Relaxed structures: PdPt3Ge2Si2

Biaxial strain was applied to PdPt3Ge2Si2 in the (001) plane. Positive strain is tensile. Indices refer to the conventional cell of the ordered crystal (Pm). The atoms and the rest of the lattice relaxed, so that the only stress is the imposed one.

PdPt3Ge2Si2 (Pm), -2.4% biaxial strain in the (001) plane, relaxed in PBE (GPAW):
{"group": "Pm", "cell": {"a": 5.659, "b": 3.541, "c": 6.279, "beta": 90.09}, "sites": [["Ge", "1a", 0.1838, 0, 0.4219], ["Ge", "1b", 0.3176, 0.5, 0.9228], ["Pd", "1a", 0.5077, 0, 0.6915], ["Pt", "1a", 0.9875, 0, 0.8036], ["Pt", "1b", 0.5106, 0.5, 0.3106], ["Pt", "1b", 0.9903, 0.5, 0.1896], ["Si", "1a", 0.6845, 0, 0.0809], ["Si", "1b", 0.818, 0.5, 0.5791]]}

PdPt3Ge2Si2 (Pm), -1.2% biaxial strain in the (001) plane, relaxed in PBE (GPAW):
{"group": "Pm", "cell": {"a": 5.728, "b": 3.585, "c": 6.192, "beta": 90.09}, "sites": [["Ge", "1a", 0.1857, 0, 0.4193], ["Ge", "1b", 0.315, 0.5, 0.9202], ["Pd", "1a", 0.5083, 0, 0.6925], ["Pt", "1a", 0.9864, 0, 0.8036], ["Pt", "1b", 0.5116, 0.5, 0.3104], ["Pt", "1b", 0.9895, 0.5, 0.1904], ["Si", "1a", 0.6844, 0, 0.0831], ["Si", "1b", 0.819, 0.5, 0.5805]]}

PdPt3Ge2Si2 (Pm), +1.2% biaxial strain in the (001) plane, relaxed in PBE (GPAW):
{"group": "Pm", "cell": {"a": 5.867, "b": 3.672, "c": 6.04, "beta": 90.08}, "sites": [["Ge", "1a", 0.1888, 0, 0.4143], ["Ge", "1b", 0.3105, 0.5, 0.9153], ["Pd", "1a", 0.508, 0, 0.6949], ["Pt", "1a", 0.983, 0, 0.8031], ["Pt", "1b", 0.5151, 0.5, 0.31], ["Pt", "1b", 0.9891, 0.5, 0.1914], ["Si", "1a", 0.6848, 0, 0.0877], ["Si", "1b", 0.8207, 0.5, 0.5834]]}

PdPt3Ge2Si2 (Pm), +2.4% biaxial strain in the (001) plane, relaxed in PBE (GPAW):
{"group": "Pm", "cell": {"a": 5.937, "b": 3.715, "c": 5.968, "beta": 90.06}, "sites": [["Ge", "1a", 0.19, 0, 0.4117], ["Ge", "1b", 0.3084, 0.5, 0.9129], ["Pd", "1a", 0.5073, 0, 0.6961], ["Pt", "1a", 0.9807, 0, 0.8027], ["Pt", "1b", 0.5177, 0.5, 0.31], ["Pt", "1b", 0.9893, 0.5, 0.1916], ["Si", "1a", 0.6848, 0, 0.09], ["Si", "1b", 0.8218, 0.5, 0.5849]]}

PdPt3Ge2Si2 (Pm), +2.4% biaxial strain in the (001) plane, other dimensions held, relaxed in PBE (GPAW):
{"group": "Pm", "cell": {"a": 5.937, "b": 3.715, "c": 6.114, "beta": 90.08}, "sites": [["Ge", "1a", 0.1905, 0, 0.4138], ["Ge", "1b", 0.308, 0.5, 0.9158], ["Pd", "1a", 0.504, 0, 0.6962], ["Pt", "1a", 0.9779, 0, 0.8015], ["Pt", "1b", 0.5204, 0.5, 0.3085], ["Pt", "1b", 0.9921, 0.5, 0.1927], ["Si", "1a", 0.6873, 0, 0.0883], ["Si", "1b", 0.8199, 0.5, 0.5832]]}
